Relaxed structures: Mo2Se3Te

One point defect at a time was put into Mo2Se3Te: Mo-on-Se antisite (site 1 of 3); Mo vacancy (next to 3 Se and 3 Te); Se-on-Te antisite. The perfect cell has 24 atoms. Its lattice was held, and the atoms relaxed.

Mo2Se3Te (P3m1), relaxed in rev-vdW-DF2 (VASP):
{"group": "P3m1", "cell": {"a": 3.36, "c": 13.273}, "sites": [["Mo", "1a", 0, 0, 0.7389], ["Mo", "1c", "2/3", "1/3", 0.2546], ["Se", "1a", 0, 0, 0.1298], ["Se", "1a", 0, 0, 0.3796], ["Se", "1c", "2/3", "1/3", 0.6152], ["Te", "1c", "2/3", "1/3", 0.8819]]}

A neutral Mo-on-Se antisite (site 1 of 3) in Mo2Se3Te (P3m1), 24-atom cell, spin-polarized, relaxed in rev-vdW-DF2 (VASP):
{"group": "P3m1", "cell": {"a": 6.719, "c": 13.273}, "sites": [["Mo", "1b", "1/3", "2/3", 0.2643], ["Mo", "1b", "1/3", "2/3", 0.6021], ["Mo", "1c", "2/3", "1/3", 0.7418], ["Mo", "3d", 0.1715, 0.3429, 0.7418], ["Mo", "3d", 0.334, 0.167, 0.2665], ["Se", "1b", "1/3", "2/3", 0.8692], ["Se", "1c", "2/3", "1/3", 0.3899], ["Se", "3d", 0.1687, 0.3373, 0.39], ["Se", "3d", 0.334, 0.167, 0.8665], ["Se", "3d", 0.3378, 0.1689, 0.6163], ["Te", "1c", "2/3", "1/3", 0.1227], ["Te", "3d", 0.166, 0.332, 0.1222]]}

A neutral Mo vacancy (next to 3 Se and 3 Te) in Mo2Se3Te (P3m1), 24-atom cell, relaxed in rev-vdW-DF2 (VASP):
{"group": "P3m1", "cell": {"a": 6.719, "c": 13.273}, "sites": [["Mo", "1b", "1/3", "2/3", 0.7424], ["Mo", "3d", 0.3335, 0.1667, 0.7435], ["Mo", "3d", 0.5001, 0.0002, 0.2685], ["Se", "1a", 0, 0, 0.6189], ["Se", "1a", 0, 0, 0.8683], ["Se", "1b", "1/3", "2/3", 0.3903], ["Se", "3d", 0.0011, 0.5006, 0.8682], ["Se", "3d", 0.3181, 0.1591, 0.3812], ["Se", "3d", 0.5007, 0.0014, 0.6181], ["Te", "1b", "1/3", "2/3", 0.1242], ["Te", "3d", 0.3278, 0.1639, 0.119]]}

A neutral Se-on-Te antisite in Mo2Se3Te (P3m1), 24-atom cell, relaxed in rev-vdW-DF2 (VASP):
{"group": "P3m1", "cell": {"a": 6.719, "c": 13.273}, "sites": [["Mo", "1a", 0, 0, 0.7455], ["Mo", "1c", "2/3", "1/3", 0.2594], ["Mo", "3d", 0.0002, 0.5001, 0.746], ["Mo", "3d", 0.1644, 0.3288, 0.2589], ["Se", "1a", 0, 0, 0.1331], ["Se", "1a", 0, 0, 0.3854], ["Se", "1c", "2/3", "1/3", 0.6209], ["Se", "1c", "2/3", "1/3", 0.8706], ["Se", "3d", 0.001, 0.5005, 0.3823], ["Se", "3d", 0.1662, 0.3324, 0.8708], ["Se", "3d", 0.1669, 0.3337, 0.6208], ["Te", "3d", 0.0001, 0.5, 0.1164]]}
